Relaxed structures: Ti2Ni4InGa

In Ti2Ni4InGa, every In atom was replaced by Al, Cd or Sn. Each began in the structure of Ti2Ni4InGa, and the atoms and the lattice relaxed within its symmetry.

Ti2Ni4InGa (P4/mmm), relaxed in PBEsol (our DFT code):
{"group": "P4/mmm", "cell": {"a": 4.083, "c": 6.35}, "sites": [["Ga", "1d", 0.5, 0.5, 0.5], ["In", "1c", 0.5, 0.5, 0], ["Ni", "4i", 0, 0.5, 0.2715], ["Ti", "1a", 0, 0, 0], ["Ti", "1b", 0, 0, 0.5]]}

Ti2Ni4InGa (P4/mmm), relaxed in AM05 (VASP):
{"group": "P4/mmm", "cell": {"a": 4.086, "c": 6.322}, "sites": [["Ga", "1d", 0.5, 0.5, 0.5], ["In", "1c", 0.5, 0.5, 0], ["Ni", "4i", 0, 0.5, 0.2712], ["Ti", "1a", 0, 0, 0], ["Ti", "1b", 0, 0, 0.5]]}

Ti2Ni4InGa (P4/mmm), relaxed in MS1 (VASP):
{"group": "P4/mmm", "cell": {"a": 4.104, "c": 6.346}, "sites": [["Ga", "1d", 0.5, 0.5, 0.5], ["In", "1c", 0.5, 0.5, 0], ["Ni", "4i", 0, 0.5, 0.2709], ["Ti", "1a", 0, 0, 0], ["Ti", "1b", 0, 0, 0.5]]}

Ti2Ni4InGa (P4/mmm), relaxed in HSEsol (our DFT code) (doubtful: it relaxed to a cell whose proportions differ from the given one's by over 8%):
{"group": "P4/mmm", "cell": {"a": 4.216, "c": 5.832}, "sites": [["Ga", "1d", 0.5, 0.5, 0.5], ["In", "1c", 0.5, 0.5, 0], ["Ni", "4i", 0, 0.5, 0.2648], ["Ti", "1a", 0, 0, 0], ["Ti", "1b", 0, 0, 0.5]]}

Ti2Ni4InGa (P4/mmm), relaxed in HSE06 (our DFT code) (doubtful: it relaxed to a cell whose proportions differ from the given one's by over 8%):
{"group": "P4/mmm", "cell": {"a": 4.259, "c": 5.888}, "sites": [["Ga", "1d", 0.5, 0.5, 0.5], ["In", "1c", 0.5, 0.5, 0], ["Ni", "4i", 0, 0.5, 0.2647], ["Ti", "1a", 0, 0, 0], ["Ti", "1b", 0, 0, 0.5]]}

Ti2Ni4InGa (P4/mmm), relaxed in LDA (SIESTA):
{"group": "P4/mmm", "cell": {"a": 4.056, "c": 6.243}, "sites": [["Ga", "1d", 0.5, 0.5, 0.5], ["In", "1c", 0.5, 0.5, 0], ["Ni", "4i", 0, 0.5, 0.2726], ["Ti", "1a", 0, 0, 0], ["Ti", "1b", 0, 0, 0.5]]}

Ti2Ni4AlGa (P4/mmm), relaxed in PBEsol (our DFT code) (doubtful: the k-mesh, or the interpolation on it, may be too coarse):
{"group": "P4/mmm", "cell": {"a": 4.057, "c": 6.067}, "sites": [["Al", "1c", 0.5, 0.5, 0], ["Ga", "1d", 0.5, 0.5, 0.5], ["Ni", "4i", 0, 0.5, 0.247], ["Ti", "1a", 0, 0, 0], ["Ti", "1b", 0, 0, 0.5]]}

Ti2Ni4AlGa (P4/mmm), relaxed in AM05 (VASP) (doubtful: it relaxed to a cell whose proportions differ from the given one's by over 8%):
{"group": "P4/mmm", "cell": {"a": 4.184, "c": 5.655}, "sites": [["Al", "1c", 0.5, 0.5, 0], ["Ga", "1d", 0.5, 0.5, 0.5], ["Ni", "4i", 0, 0.5, 0.2476], ["Ti", "1a", 0, 0, 0], ["Ti", "1b", 0, 0, 0.5]]}

Ti2Ni4AlGa (P4/mmm), relaxed in HSEsol (our DFT code) (doubtful: it relaxed to a cell whose proportions differ from the given one's by over 8%):
{"group": "P4/mmm", "cell": {"a": 4.153, "c": 5.668}, "sites": [["Al", "1c", 0.5, 0.5, 0], ["Ga", "1d", 0.5, 0.5, 0.5], ["Ni", "4i", 0, 0.5, 0.2471], ["Ti", "1a", 0, 0, 0], ["Ti", "1b", 0, 0, 0.5]]}

Ti2Ni4AlGa (P4/mmm), relaxed in HSE06 (our DFT code) (doubtful: it relaxed to a cell whose proportions differ from the given one's by over 8%):
{"group": "P4/mmm", "cell": {"a": 4.19, "c": 5.725}, "sites": [["Al", "1c", 0.5, 0.5, 0], ["Ga", "1d", 0.5, 0.5, 0.5], ["Ni", "4i", 0, 0.5, 0.2467], ["Ti", "1a", 0, 0, 0], ["Ti", "1b", 0, 0, 0.5]]}

Ti2Ni4AlGa (P4/mmm), relaxed in LDA (SIESTA) (doubtful: it relaxed to a cell whose proportions differ from the given one's by over 8%):
{"group": "P4/mmm", "cell": {"a": 4.141, "c": 5.6}, "sites": [["Al", "1c", 0.5, 0.5, 0], ["Ga", "1d", 0.5, 0.5, 0.5], ["Ni", "4i", 0, 0.5, 0.2463], ["Ti", "1a", 0, 0, 0], ["Ti", "1b", 0, 0, 0.5]]}

Ti2Ni4CdGa (P4/mmm), relaxed in PBEsol (our DFT code):
{"group": "P4/mmm", "cell": {"a": 4.182, "c": 5.969}, "sites": [["Cd", "1c", 0.5, 0.5, 0], ["Ga", "1d", 0.5, 0.5, 0.5], ["Ni", "4i", 0, 0.5, 0.2687], ["Ti", "1a", 0, 0, 0], ["Ti", "1b", 0, 0, 0.5]]}

Ti2Ni4CdGa (P4/mmm), relaxed in AM05 (VASP):
{"group": "P4/mmm", "cell": {"a": 4.194, "c": 5.921}, "sites": [["Cd", "1c", 0.5, 0.5, 0], ["Ga", "1d", 0.5, 0.5, 0.5], ["Ni", "4i", 0, 0.5, 0.2687], ["Ti", "1a", 0, 0, 0], ["Ti", "1b", 0, 0, 0.5]]}

Ti2Ni4CdGa (P4/mmm), relaxed in MS1 (VASP):
{"group": "P4/mmm", "cell": {"a": 4.195, "c": 5.992}, "sites": [["Cd", "1c", 0.5, 0.5, 0], ["Ga", "1d", 0.5, 0.5, 0.5], ["Ni", "4i", 0, 0.5, 0.2689], ["Ti", "1a", 0, 0, 0], ["Ti", "1b", 0, 0, 0.5]]}

Ti2Ni4CdGa (P4/mmm), relaxed in HSEsol (our DFT code):
{"group": "P4/mmm", "cell": {"a": 4.242, "c": 5.698}, "sites": [["Cd", "1c", 0.5, 0.5, 0], ["Ga", "1d", 0.5, 0.5, 0.5], ["Ni", "4i", 0, 0.5, 0.2652], ["Ti", "1a", 0, 0, 0], ["Ti", "1b", 0, 0, 0.5]]}

Ti2Ni4CdGa (P4/mmm), relaxed in HSE06 (our DFT code):
{"group": "P4/mmm", "cell": {"a": 4.29, "c": 5.752}, "sites": [["Cd", "1c", 0.5, 0.5, 0], ["Ga", "1d", 0.5, 0.5, 0.5], ["Ni", "4i", 0, 0.5, 0.2652], ["Ti", "1a", 0, 0, 0], ["Ti", "1b", 0, 0, 0.5]]}

Ti2Ni4CdGa (P4/mmm), relaxed in LDA (SIESTA):
{"group": "P4/mmm", "cell": {"a": 4.156, "c": 5.815}, "sites": [["Cd", "1c", 0.5, 0.5, 0], ["Ga", "1d", 0.5, 0.5, 0.5], ["Ni", "4i", 0, 0.5, 0.2664], ["Ti", "1a", 0, 0, 0], ["Ti", "1b", 0, 0, 0.5]]}

Ti2Ni4SnGa (P4/mmm), relaxed in PBEsol (our DFT code):
{"group": "P4/mmm", "cell": {"a": 4.029, "c": 6.536}, "sites": [["Ga", "1d", 0.5, 0.5, 0.5], ["Ni", "4i", 0, 0.5, 0.2732], ["Sn", "1c", 0.5, 0.5, 0], ["Ti", "1a", 0, 0, 0], ["Ti", "1b", 0, 0, 0.5]]}

Ti2Ni4SnGa (P4/mmm), relaxed in AM05 (VASP):
{"group": "P4/mmm", "cell": {"a": 4.032, "c": 6.506}, "sites": [["Ga", "1d", 0.5, 0.5, 0.5], ["Ni", "4i", 0, 0.5, 0.2729], ["Sn", "1c", 0.5, 0.5, 0], ["Ti", "1a", 0, 0, 0], ["Ti", "1b", 0, 0, 0.5]]}

Ti2Ni4SnGa (P4/mmm), relaxed in MS1 (VASP):
{"group": "P4/mmm", "cell": {"a": 4.061, "c": 6.478}, "sites": [["Ga", "1d", 0.5, 0.5, 0.5], ["Ni", "4i", 0, 0.5, 0.2722], ["Sn", "1c", 0.5, 0.5, 0], ["Ti", "1a", 0, 0, 0], ["Ti", "1b", 0, 0, 0.5]]}

Ti2Ni4SnGa (P4/mmm), relaxed in HSEsol (our DFT code):
{"group": "P4/mmm", "cell": {"a": 4.053, "c": 6.343}, "sites": [["Ga", "1d", 0.5, 0.5, 0.5], ["Ni", "4i", 0, 0.5, 0.2733], ["Sn", "1c", 0.5, 0.5, 0], ["Ti", "1a", 0, 0, 0], ["Ti", "1b", 0, 0, 0.5]]}

Ti2Ni4SnGa (P4/mmm), relaxed in HSE06 (our DFT code):
{"group": "P4/mmm", "cell": {"a": 4.093, "c": 6.404}, "sites": [["Ga", "1d", 0.5, 0.5, 0.5], ["Ni", "4i", 0, 0.5, 0.2731], ["Sn", "1c", 0.5, 0.5, 0], ["Ti", "1a", 0, 0, 0], ["Ti", "1b", 0, 0, 0.5]]}

Ti2Ni4SnGa (P4/mmm), relaxed in LDA (SIESTA):
{"group": "P4/mmm", "cell": {"a": 4.0, "c": 6.452}, "sites": [["Ga", "1d", 0.5, 0.5, 0.5], ["Ni", "4i", 0, 0.5, 0.2752], ["Sn", "1c", 0.5, 0.5, 0], ["Ti", "1a", 0, 0, 0], ["Ti", "1b", 0, 0, 0.5]]}

Ti2Ni4CdGa (P4/mmm), held on the lattice of Ti2Ni4InGa, relaxed in r2SCAN (our DFT code):
{"group": "P4/mmm", "cell": {"a": 4.103, "c": 6.376}, "sites": [["Cd", "1c", 0.5, 0.5, 0], ["Ga", "1d", 0.5, 0.5, 0.5], ["Ni", "4i", 0, 0.5, 0.2706], ["Ti", "1a", 0, 0, 0], ["Ti", "1b", 0, 0, 0.5]]}

Ti2Ni4CdGa (P4/mmm), held on the lattice of Ti2Ni4InGa, relaxed in PBEsol (our DFT code):
{"group": "P4/mmm", "cell": {"a": 4.084, "c": 6.35}, "sites": [["Cd", "1c", 0.5, 0.5, 0], ["Ga", "1d", 0.5, 0.5, 0.5], ["Ni", "4i", 0, 0.5, 0.2703], ["Ti", "1a", 0, 0, 0], ["Ti", "1b", 0, 0, 0.5]]}

Ti2Ni4CdGa (P4/mmm), held on the lattice of Ti2Ni4InGa, relaxed in AM05 (VASP):
{"group": "P4/mmm", "cell": {"a": 4.086, "c": 6.322}, "sites": [["Cd", "1c", 0.5, 0.5, 0], ["Ga", "1d", 0.5, 0.5, 0.5], ["Ni", "4i", 0, 0.5, 0.2706], ["Ti", "1a", 0, 0, 0], ["Ti", "1b", 0, 0, 0.5]]}

Ti2Ni4CdGa (P4/mmm), held on the lattice of Ti2Ni4InGa, relaxed in MS1 (VASP):
{"group": "P4/mmm", "cell": {"a": 4.104, "c": 6.347}, "sites": [["Cd", "1c", 0.5, 0.5, 0], ["Ga", "1d", 0.5, 0.5, 0.5], ["Ni", "4i", 0, 0.5, 0.2708], ["Ti", "1a", 0, 0, 0], ["Ti", "1b", 0, 0, 0.5]]}

Ti2Ni4CdGa (P4/mmm), held on the lattice of Ti2Ni4InGa, relaxed in HSEsol (our DFT code) (doubtful: it relaxed to a cell whose proportions differ from the given one's by over 8%):
{"group": "P4/mmm", "cell": {"a": 4.216, "c": 5.83}, "sites": [["Cd", "1c", 0.5, 0.5, 0], ["Ga", "1d", 0.5, 0.5, 0.5], ["Ni", "4i", 0, 0.5, 0.2667], ["Ti", "1a", 0, 0, 0], ["Ti", "1b", 0, 0, 0.5]]}

Ti2Ni4CdGa (P4/mmm), held on the lattice of Ti2Ni4InGa, relaxed in HSE06 (our DFT code) (doubtful: it relaxed to a cell whose proportions differ from the given one's by over 8%):
{"group": "P4/mmm", "cell": {"a": 4.259, "c": 5.888}, "sites": [["Cd", "1c", 0.5, 0.5, 0], ["Ga", "1d", 0.5, 0.5, 0.5], ["Ni", "4i", 0, 0.5, 0.2667], ["Ti", "1a", 0, 0, 0], ["Ti", "1b", 0, 0, 0.5]]}

Ti2Ni4CdGa (P4/mmm), held on the lattice of Ti2Ni4InGa, relaxed in LDA (SIESTA):
{"group": "P4/mmm", "cell": {"a": 4.056, "c": 6.242}, "sites": [["Cd", "1c", 0.5, 0.5, 0], ["Ga", "1d", 0.5, 0.5, 0.5], ["Ni", "4i", 0, 0.5, 0.2695], ["Ti", "1a", 0, 0, 0], ["Ti", "1b", 0, 0, 0.5]]}
